Relaxed structures: Ta4Mn5Al

One point defect at a time was put into Ta4Mn5Al: Al vacancy; Ta vacancy (8-fold site). The perfect cell has 40 atoms. Its lattice was held, and the atoms relaxed.

Ta4Mn5Al (P4/mmm), spin-polarized, relaxed in PBEsol:
{"group": "P4/mmm", "cell": {"a": 3.026, "c": 14.804}, "sites": [["Al", "1b", 0, 0, 0.5], ["Mn", "1c", 0.5, 0.5, 0], ["Mn", "2h", 0.5, 0.5, 0.2034], ["Mn", "2h", 0.5, 0.5, 0.4051], ["Ta", "2g", 0, 0, 0.1025], ["Ta", "2g", 0, 0, 0.3082]]}

A neutral Al vacancy in Ta4Mn5Al (P4/mmm), 40-atom cell, spin-polarized, relaxed in r2SCAN (doubtful: the reference from which the result counts may be unsound):
{"group": "I4/mmm", "cell": {"a": 6.109, "c": 29.727}, "sites": [["Al", "2b", 0, 0, 0.5], ["Al", "4c", 0, 0.5, 0], ["Mn", "8f", 0.25, 0.25, 0.25], ["Mn", "16m", 0.2348, 0.2348, 0.0451], ["Mn", "16m", 0.2489, 0.2489, 0.3517], ["Ta", "4e", 0, 0, 0.1011], ["Ta", "4e", 0, 0, 0.2004], ["Ta", "4e", 0, 0, 0.301], ["Ta", "4e", 0, 0, 0.4028], ["Ta", "8g", 0, 0.5, 0.0981], ["Ta", "8g", 0, 0.5, 0.1995]]}

A neutral Al vacancy in Ta4Mn5Al (P4/mmm), 40-atom cell, spin-polarized, relaxed in PBEsol:
{"group": "I4/mmm", "cell": {"a": 6.052, "c": 29.609}, "sites": [["Al", "2b", 0, 0, 0.5], ["Al", "4c", 0, 0.5, 0], ["Mn", "8f", 0.25, 0.25, 0.25], ["Mn", "16m", 0.2446, 0.2446, 0.0446], ["Mn", "16m", 0.2499, 0.2499, 0.3528], ["Ta", "4e", 0, 0, 0.0953], ["Ta", "4e", 0, 0, 0.1985], ["Ta", "4e", 0, 0, 0.3014], ["Ta", "4e", 0, 0, 0.4048], ["Ta", "8g", 0, 0.5, 0.0954], ["Ta", "8g", 0, 0.5, 0.1986]]}

A neutral Ta vacancy (8-fold site) in Ta4Mn5Al (P4/mmm), 40-atom cell, spin-polarized, relaxed in r2SCAN (doubtful: the reference from which the result counts may be unsound):
{"group": "I4mm", "cell": {"a": 6.109, "c": 29.727}, "sites": [["Al", "2a", 0, 0, 0.2499], ["Al", "2a", 0, 0, 0.7499], ["Al", "4b", 0, 0.5, 0.2499], ["Mn", "8c", 0.2458, 0.2458, 0.4996], ["Mn", "8c", 0.2463, 0.2463, 0.6019], ["Mn", "8c", 0.2479, 0.2479, 0.2024], ["Mn", "8c", 0.2492, 0.2492, 0.8987], ["Mn", "8c", 0.2497, 0.2497, 0.797], ["Ta", "2a", 0, 0, 0.1459], ["Ta", "2a", 0, 0, 0.3491], ["Ta", "2a", 0, 0, 0.4506], ["Ta", "2a", 0, 0, 0.5502], ["Ta", "2a", 0, 0, 0.6508], ["Ta", "2a", 0, 0, 0.8504], ["Ta", "2a", 0, 0, 0.9548], ["Ta", "4b", 0, 0.5, 0.0498], ["Ta", "4b", 0, 0.5, 0.1498], ["Ta", "4b", 0, 0.5, 0.3493], ["Ta", "4b", 0, 0.5, 0.4507]]}

A neutral Ta vacancy (8-fold site) in Ta4Mn5Al (P4/mmm), 40-atom cell, spin-polarized, relaxed in PBEsol:
{"group": "I4mm", "cell": {"a": 6.052, "c": 29.609}, "sites": [["Al", "2a", 0, 0, 0.2496], ["Al", "2a", 0, 0, 0.7504], ["Al", "4b", 0, 0.5, 0.25], ["Mn", "8c", 0.2478, 0.2478, 0.5003], ["Mn", "8c", 0.2484, 0.2484, 0.6017], ["Mn", "8c", 0.2489, 0.2489, 0.2015], ["Mn", "8c", 0.2492, 0.2492, 0.8989], ["Mn", "8c", 0.2499, 0.2499, 0.7979], ["Ta", "2a", 0, 0, 0.1501], ["Ta", "2a", 0, 0, 0.3461], ["Ta", "2a", 0, 0, 0.4491], ["Ta", "2a", 0, 0, 0.5508], ["Ta", "2a", 0, 0, 0.6533], ["Ta", "2a", 0, 0, 0.8473], ["Ta", "2a", 0, 0, 0.9525], ["Ta", "4b", 0, 0.5, 0.0508], ["Ta", "4b", 0, 0.5, 0.1528], ["Ta", "4b", 0, 0.5, 0.3463], ["Ta", "4b", 0, 0.5, 0.4495]]}
